Crystal record: Rh6SnPb (Cmmm)

This crystal was built from Rh3Sn (I4/mmm) by replacing 50% of the Sn by Pb in an ordered pattern.

Our DFT code relaxed the cell in r2SCAN, with our DFT code's soft PAW datasets, plane waves to 500 eV, Gaussian smearing of 0.1 eV. A copy was also relaxed with the hybrid HSE06 (our DFT code), the machine-learned potential PET-MAD-S 1.6 and the hybrid HSE12 (our DFT code).

Computing times, on virtual CPUs of a shared AMD EPYC server
Method | k-points | One run
r2SCAN (our DFT code) | 9×9×7 | 98 s on 1 CPU
r2SCAN (VASP) | 9×9×7 | not given
MS2 (VASP) | 9×9×7 | not given
HSE06 (our DFT code) | 7×7×6 | 81 s on 6 CPUs
HSE12 (our DFT code) | 7×7×6 | 85 s on 6 CPUs
PET-MAD-S 1.6 | n/a | under 1 s on 1 CPU
One run is the wall time to compute the 8-atom cell from scratch, at fixed geometry with those k-points, plus any analysis of its bands, orbitals and charges, which differs between methods.

HSE06 tends to make a metal's bands too wide and its moments too large, so a GGA is often nearer to measurement. HSE12 tends to make a metal's bands too wide and its moments too large, so a GGA is often nearer to measurement. HSE12 is a refit of the screened hybrid HSE06, with more exact exchange. The density of states is a broadened average over interpolated bands, and can be 20% or more from the value at the Fermi level itself.

{"space_group": "Cmmm (No. 65)", "abc_angstrom": [5.689, 7.615, 5.705], "angles": [90, 90, 90], "sites": [["Rh", "2a", 0, 0, 0], ["Rh", "2c", 0, 0.5, 0.5], ["Rh", "8m", 0.25, 0.25, 0.2562], ["Pb", "2b", 0, 0.5, 0], ["Sn", "2d", 0, 0, 0.5]]}

At 0 K, PBEsol in our DFT code finds no imaginary vibration at the zone centre, though HSE12 finds it unstable against strain.

Property | r2SCAN | HSE06 | PET-MAD-S 1.6 | HSE12
Formation energy (eV/atom) | −0.114 | −0.261 | −0.125 | n/a
Volume per atom (Å³) | 15.45 | 15.24 | 15.37 | 15.16
Bulk modulus (GPa) | 212 | 220 | 192 | n/a
Density of states within 0.4 eV of E_F (states/eV per atom) | 1.07 | 0.76 | n/a | 0.65
Shear modulus (GPa) | 77 | 71 | 73 | n/a
Debye temperature from elasticity (K) | 330 | 317 | 321 | n/a

It has no band gap in r2SCAN, and the states at the Fermi level are mainly Rh d. It has none in HSE06 or HSE12 either.